Relaxed structures: Ca4SSe3

Biaxial strain was applied to Ca4SSe3 in the (001) plane. Positive strain is tensile. Indices refer to the conventional cell of the ordered crystal (Cmmm). On the cubic axes of the simpler crystal in which S and Se aren't told apart, (001) is of the type {110}. The atoms and the rest of the lattice relaxed, so that the only stress is the imposed one.

Ca4SSe3 (Cmmm), -1.2% biaxial strain in the (001) plane, relaxed in r2SCAN:
{"group": "Cmmm", "cell": {"a": 8.212, "b": 11.611, "c": 4.185}, "sites": [["Ca", "4g", 0.2444, 0, 0], ["Ca", "4j", 0, 0.2467, 0.5], ["S", "2d", 0, 0, 0.5], ["Se", "2c", 0, 0.5, 0.5], ["Se", "4e", 0.25, 0.25, 0]]}

Ca4SSe3 (Cmmm), -1.2% biaxial strain in the (001) plane, relaxed in PBEsol:
{"group": "Cmmm", "cell": {"a": 8.12, "b": 11.481, "c": 4.14}, "sites": [["Ca", "4g", 0.2441, 0, 0], ["Ca", "4j", 0, 0.2466, 0.5], ["S", "2d", 0, 0, 0.5], ["Se", "2c", 0, 0.5, 0.5], ["Se", "4e", 0.25, 0.25, 0]]}

Ca4SSe3 (Cmmm), -2.4% biaxial strain in the (001) plane, relaxed in r2SCAN:
{"group": "Cmmm", "cell": {"a": 8.112, "b": 11.47, "c": 4.217}, "sites": [["Ca", "4g", 0.2445, 0, 0], ["Ca", "4j", 0, 0.2465, 0.5], ["S", "2d", 0, 0, 0.5], ["Se", "2c", 0, 0.5, 0.5], ["Se", "4e", 0.25, 0.25, 0]]}

Ca4SSe3 (Cmmm), -2.4% biaxial strain in the (001) plane, relaxed in PBEsol:
{"group": "Cmmm", "cell": {"a": 8.021, "b": 11.341, "c": 4.173}, "sites": [["Ca", "4g", 0.2442, 0, 0], ["Ca", "4j", 0, 0.2464, 0.5], ["S", "2d", 0, 0, 0.5], ["Se", "2c", 0, 0.5, 0.5], ["Se", "4e", 0.25, 0.25, 0]]}

Ca4SSe3 (Cmmm), -3.6% biaxial strain in the (001) plane, relaxed in r2SCAN:
{"group": "Cmmm", "cell": {"a": 8.012, "b": 11.329, "c": 4.251}, "sites": [["Ca", "4g", 0.2446, 0, 0], ["Ca", "4j", 0, 0.2464, 0.5], ["S", "2d", 0, 0, 0.5], ["Se", "2c", 0, 0.5, 0.5], ["Se", "4e", 0.25, 0.25, 0]]}

Ca4SSe3 (Cmmm), -3.6% biaxial strain in the (001) plane, relaxed in PBEsol:
{"group": "Cmmm", "cell": {"a": 7.922, "b": 11.202, "c": 4.208}, "sites": [["Ca", "4g", 0.2443, 0, 0], ["Ca", "4j", 0, 0.2462, 0.5], ["S", "2d", 0, 0, 0.5], ["Se", "2c", 0, 0.5, 0.5], ["Se", "4e", 0.25, 0.25, 0]]}

Ca4SSe3 (Cmmm), -3.6% biaxial strain in the (001) plane, other dimensions held, relaxed in r2SCAN:
{"group": "Cmmm", "cell": {"a": 8.012, "b": 11.329, "c": 4.155}, "sites": [["Ca", "4g", 0.2443, 0, 0], ["Ca", "4j", 0, 0.2466, 0.5], ["S", "2d", 0, 0, 0.5], ["Se", "2c", 0, 0.5, 0.5], ["Se", "4e", 0.25, 0.25, 0]]}

Ca4SSe3 (Cmmm), -3.6% biaxial strain in the (001) plane, other dimensions held, relaxed in PBEsol:
{"group": "Cmmm", "cell": {"a": 7.922, "b": 11.202, "c": 4.108}, "sites": [["Ca", "4g", 0.244, 0, 0], ["Ca", "4j", 0, 0.2465, 0.5], ["S", "2d", 0, 0, 0.5], ["Se", "2c", 0, 0.5, 0.5], ["Se", "4e", 0.25, 0.25, 0]]}
